Relaxed structures: K3TiNb2O9

One point defect at a time was put into K3TiNb2O9: O vacancy (next to 2 Nb); Nb-on-K antisite (site 2 of 2); Ti-on-Nb antisite. The perfect cell has 30 atoms. Its lattice was held, and the atoms relaxed.

A neutral O vacancy (next to 2 Nb) in K3TiNb2O9 (P-3m1), 30-atom cell, relaxed in r2SCAN:
{"group": "C2/m", "cell": {"a": 9.735, "b": 5.62, "c": 13.77, "beta": 90.0}, "sites": [["K", "2a", 0, 0, 0], ["K", "2c", 0, 0, 0.5], ["K", "4i", 0.1614, 0.5, 0.8294], ["K", "4i", 0.1709, 0.5, 0.3369], ["Nb", "4i", 0.1617, 0.5, 0.5849], ["Nb", "4i", 0.1884, 0.5, 0.0984], ["O", "2d", 0, 0.5, 0.5], ["O", "4e", 0.25, 0.25, 0], ["O", "4f", 0.25, 0.25, 0.5], ["O", "4i", 0.1606, 0, 0.8275], ["O", "4i", 0.1707, 0, 0.3286], ["O", "8j", 0.0776, 0.2487, 0.6665], ["O", "8j", 0.0805, 0.2549, 0.1601], ["Ti", "4i", 0.0112, 0, 0.2582]]}

A neutral O vacancy (next to 2 Nb) in K3TiNb2O9 (P-3m1), 30-atom cell, relaxed in PBEsol:
{"group": "C2/m", "cell": {"a": 9.708, "b": 5.605, "c": 13.731, "beta": 90.0}, "sites": [["K", "2a", 0, 0, 0], ["K", "2c", 0, 0, 0.5], ["K", "4i", 0.1613, 0.5, 0.8291], ["K", "4i", 0.1708, 0.5, 0.3371], ["Nb", "4i", 0.1617, 0.5, 0.585], ["Nb", "4i", 0.188, 0.5, 0.0981], ["O", "2d", 0, 0.5, 0.5], ["O", "4e", 0.25, 0.25, 0], ["O", "4f", 0.25, 0.25, 0.5], ["O", "4i", 0.161, 0, 0.8273], ["O", "4i", 0.1709, 0, 0.3284], ["O", "8j", 0.0775, 0.2485, 0.6667], ["O", "8j", 0.0797, 0.2544, 0.1598], ["Ti", "4i", 0.0112, 0, 0.2577]]}

A neutral Nb-on-K antisite (site 2 of 2) in K3TiNb2O9 (P-3m1), 30-atom cell, relaxed in r2SCAN:
30
Lattice="5.6204 0 0 -2.8102 4.8674 0 0 0 13.7698" pbc="T T T"
Nb 2.81 1.622 0.986
O 1.417 0.818 2.278
O 4.204 0.818 2.278
O 2.81 3.232 2.278
Ti 0 0 3.114
Nb 0 3.245 3.379
O 0 1.631 4.428
O -1.398 4.052 4.428
O 1.398 4.052 4.428
K 2.81 1.622 4.635
Nb 0 3.245 5.922
K 0 0 6.87
O 2.81 0.024 6.865
O 1.425 2.422 6.865
O 4.195 2.422 6.865
Nb 2.81 1.622 8.186
O 1.394 0.805 9.177
O 4.226 0.805 9.177
K 0 3.245 9.208
O 2.81 3.257 9.177
Ti 0 0 10.339
K 2.81 1.622 11.444
O 0 1.615 11.451
O -1.412 4.06 11.451
O 1.412 4.06 11.451
Nb 0 3.245 12.5
K 0 0 13.684
O 2.81 0.004 13.741
O 1.409 2.432 13.741
O 4.212 2.432 13.741

A neutral Nb-on-K antisite (site 2 of 2) in K3TiNb2O9 (P-3m1), 30-atom cell, relaxed in PBEsol:
30
Lattice="5.6048 0 0 -2.8024 4.8539 0 0 0 13.7313" pbc="T T T"
Nb 2.802 1.618 0.98
O 1.415 0.817 2.276
O 4.19 0.817 2.276
O 2.802 3.22 2.276
Ti 0 0 3.103
Nb 0 3.236 3.356
O 0 1.634 4.417
O -1.387 4.037 4.417
O 1.387 4.037 4.417
K 2.802 1.618 4.622
Nb 0 3.236 5.899
O 2.802 0.023 6.848
O 1.422 2.415 6.848
O 4.183 2.415 6.848
K 0 0 6.867
Nb 2.802 1.618 8.155
O 1.389 0.802 9.152
O 4.216 0.802 9.152
K 0 3.236 9.185
O 2.802 3.25 9.152
Ti 0 0 10.301
O 0 1.609 11.42
K 2.802 1.618 11.408
O -1.409 4.05 11.42
O 1.409 4.05 11.42
Nb 0 3.236 12.459
K 0 0 13.637
O 2.802 0 13.707
O -1.401 2.427 13.707
O 1.401 2.427 13.707

A neutral Ti-on-Nb antisite in K3TiNb2O9 (P-3m1), 30-atom cell, relaxed in r2SCAN:
30
Lattice="5.6204 0 0 -2.8102 4.8674 0 0 0 13.7698" pbc="T T T"
O 2.81 0.006 0.047
O 1.41 2.431 0.047
O 4.21 2.431 0.047
Nb 2.81 1.622 1.153
K 0 3.245 2.309
O 1.392 0.804 2.35
O 4.229 0.804 2.35
O 2.81 3.26 2.35
Ti 0 0 3.445
O 0 1.632 4.615
K 2.81 1.622 4.583
O -1.397 4.051 4.615
O 1.397 4.051 4.615
Ti 0 3.245 5.615
K 0 0 6.845
O 2.81 0.001 6.897
O 1.406 2.433 6.897
O 4.215 2.433 6.897
Nb 2.81 1.622 7.941
K 0 3.245 9.133
O 1.389 0.802 9.206
O 4.231 0.802 9.206
O 2.81 3.263 9.206
Ti 0 0 10.216
K 2.81 1.622 11.439
O 0 1.621 11.496
O -1.407 4.057 11.496
O 1.407 4.057 11.496
Nb 0 3.245 12.502
K 0 0 13.762

A neutral Ti-on-Nb antisite in K3TiNb2O9 (P-3m1), 30-atom cell, relaxed in PBEsol:
30
Lattice="5.6048 0 0 -2.8024 4.8539 0 0 0 13.7313" pbc="T T T"
K 0 0 -0.001
O 2.802 0.003 0.034
O 1.404 2.425 0.034
O 4.201 2.425 0.034
Nb 2.802 1.618 1.18
O 1.39 0.802 2.335
O 4.215 0.802 2.335
K 0 3.236 2.305
O 2.802 3.249 2.335
Ti 0 0 3.464
O 0 1.623 4.596
K 2.802 1.618 4.577
O -1.397 4.042 4.596
O 1.397 4.042 4.596
Ti 0 3.236 5.61
K 0 0 6.832
O -1.397 2.429 6.87
O 1.397 2.429 6.87
O 0 4.849 6.87
Nb 2.802 1.618 7.933
K 0 3.236 9.112
O 1.388 0.801 9.173
O 4.217 0.801 9.173
O 2.802 3.251 9.173
Ti 0 0 10.208
K 2.802 1.618 11.413
O 0 1.612 11.453
O -1.407 4.048 11.453
O 1.407 4.048 11.453
Nb 0 3.236 12.492
